Relaxed structures: NbSiC2

In NbSiC2, every Nb atom was replaced by Ti or Ta. Each began in the structure of NbSiC2, and the atoms and the lattice relaxed within its symmetry.

TiSiC2 (P3m1), held on the lattice of NbSiC2, relaxed in PBE (VASP):
{"group": "P3m1", "cell": {"a": 3.216, "c": 5.545}, "sites": [["C", "1b", "1/3", "2/3", 0.8556], ["C", "1c", "2/3", "1/3", 0.3964], ["Si", "1b", "1/3", "2/3", 0.5018], ["Ti", "1c", "2/3", "1/3", 0.9962]]}
